Relaxed structures: In2GaPAs2

One point defect at a time was put into In2GaPAs2: Ga vacancy; Ga-on-In antisite (site 2 of 3). The perfect cell has 36 atoms. Its lattice was held, and the atoms relaxed.

A neutral Ga vacancy in In2GaPAs2 (P1), 36-atom cell, relaxed in r2SCAN:
35
Lattice="3.9574 -2.942 7.893 -2.6429 5.8839 7.8954 -6.6004 -8.8259 0.0023" pbc="T T T"
P -4.635 -5.98 0.73
In -2.729 -4.384 1.349
As -0.572 0.089 1.986
Ga -5.233 -7.311 2.627
As -3.567 -2.851 3.329
In -1.405 -1.464 3.934
As 0.74 -2.914 4.549
As -5.847 -5.859 4.557
Ga -3.995 -10.243 5.264
Ga -3.992 -4.355 5.255
As -2.069 -5.818 5.908
As -2.109 0.099 5.915
In -6.525 -1.422 6.549
In 0.011 -4.369 6.649
In 0.032 1.448 6.597
P -4.625 -8.932 7.165
P -4.621 -3.051 7.165
In -2.597 -1.607 7.898
In -2.633 4.332 7.89
In -2.685 -7.406 7.97
P -0.652 2.844 8.635
P -0.724 -3.125 8.73
In -5.235 -4.492 9.213
In 1.202 -1.533 9.171
As -2.971 -5.668 9.919
As -3.224 0.073 9.885
Ga -1.303 1.506 10.515
As -6.02 -2.929 11.218
As 0.537 0.008 11.228
In -3.951 -7.281 11.74
In -3.869 -1.518 11.882
As -1.762 -3.052 12.302
Ga -0.121 -1.444 13.187
As -4.708 -5.795 13.779
P -0.682 -0.081 15.074

A neutral Ga vacancy in In2GaPAs2 (P1), 36-atom cell, relaxed in PBEsol:
35
Lattice="3.944 -2.9307 7.8688 -2.6329 5.8613 7.8706 -6.5769 -8.792 0.0018" pbc="T T T"
P -4.616 -5.949 0.711
In -2.728 -4.352 1.366
As -0.575 0.077 1.976
Ga -5.215 -7.28 2.604
As -3.65 -2.773 3.277
In -1.429 -1.48 3.911
As -5.825 -5.831 4.534
As 0.722 -2.902 4.552
Ga -3.969 -4.314 5.211
Ga -3.985 -10.197 5.255
As -2.065 -5.791 5.889
As -2.1 0.081 5.904
In -6.492 -1.409 6.513
In 0.032 1.443 6.574
In 0.005 -4.35 6.658
P -4.6 -3.042 7.143
P -4.606 -8.89 7.161
In -2.578 -1.618 7.891
In -2.623 4.303 7.857
In -2.676 -7.357 7.965
P -0.638 2.834 8.612
P -0.743 -3.166 8.776
In 1.18 -1.543 9.137
In -5.193 -4.487 9.19
As -2.868 -5.576 9.91
As -3.219 0.072 9.86
Ga -1.299 1.5 10.49
As -5.99 -2.919 11.181
As 0.549 0.006 11.194
In -3.926 -7.232 11.669
In -3.837 -1.524 11.859
As -1.735 -3.094 12.195
Ga -0.13 -1.458 13.138
As -4.685 -5.775 13.73
P -0.683 -0.093 15.026

A neutral Ga-on-In antisite (site 2 of 3) in In2GaPAs2 (P1), 36-atom cell, relaxed in r2SCAN:
36
Lattice="3.9574 -2.942 7.893 -2.6429 5.8839 7.8954 -6.6004 -8.8259 0.0023" pbc="T T T"
P -4.738 -5.898 0.691
In -2.719 -4.431 1.284
As -0.557 0.077 1.972
Ga -5.258 -7.288 2.594
As -3.398 -2.945 3.355
In -1.319 -1.443 3.954
As -5.838 -5.87 4.563
As 0.767 -2.911 4.594
Ga -3.987 -10.214 5.282
Ga -4.001 -4.394 5.304
As -2.064 0.084 5.934
As -2.118 -5.883 6.021
In 0.017 -4.454 6.61
In -6.585 -1.462 6.607
In 0.074 1.454 6.618
P -4.503 -8.839 7.198
P -4.632 -3.024 7.169
Ga -2.642 -7.442 7.893
In -2.644 -1.56 7.92
In -2.643 4.323 7.871
P -0.649 -3.033 8.636
P -0.673 2.845 8.638
In -5.303 -4.455 9.185
In 1.301 -1.462 9.175
As -3.165 -5.884 9.768
As -3.23 0.093 9.901
Ga -1.278 -4.407 10.501
Ga -1.299 1.527 10.535
As -6.053 -2.913 11.2
As 0.54 0.02 11.223
In -3.956 -7.329 11.802
In -3.974 -1.446 11.879
As -1.876 -2.943 12.437
Ga -0.036 -1.443 13.154
As -4.724 -5.796 13.776
P -0.662 -0.11 15.041

A neutral Ga-on-In antisite (site 2 of 3) in In2GaPAs2 (P1), 36-atom cell, relaxed in PBEsol:
36
Lattice="3.944 -2.9307 7.8688 -2.6329 5.8613 7.8706 -6.5769 -8.792 0.0018" pbc="T T T"
P -4.719 -5.875 0.686
In -2.71 -4.414 1.277
As -0.554 0.075 1.963
Ga -5.237 -7.258 2.583
As -3.384 -2.934 3.344
In -1.315 -1.437 3.942
As -5.818 -5.848 4.549
As 0.763 -2.9 4.581
Ga -3.974 -10.172 5.268
Ga -3.987 -4.375 5.289
As -2.056 0.082 5.919
As -2.111 -5.86 6.004
In 0.017 -4.438 6.591
In -6.559 -1.457 6.589
In 0.076 1.447 6.6
P -4.615 -3.01 7.15
P -4.488 -8.805 7.178
In -2.634 4.302 7.845
Ga -2.632 -7.419 7.869
In -2.633 -1.559 7.896
P -0.645 -3.02 8.606
P -0.67 2.836 8.607
In 1.295 -1.457 9.145
In -5.284 -4.438 9.154
As -3.152 -5.86 9.735
As -3.218 0.092 9.867
Ga -1.273 -4.388 10.466
Ga -1.293 1.524 10.499
As -6.029 -2.903 11.165
As 0.541 0.02 11.186
In -3.941 -7.299 11.764
In -3.959 -1.438 11.842
As -1.87 -2.932 12.399
Ga -0.035 -1.436 13.116
As -4.706 -5.775 13.735
P -0.659 -0.108 14.998
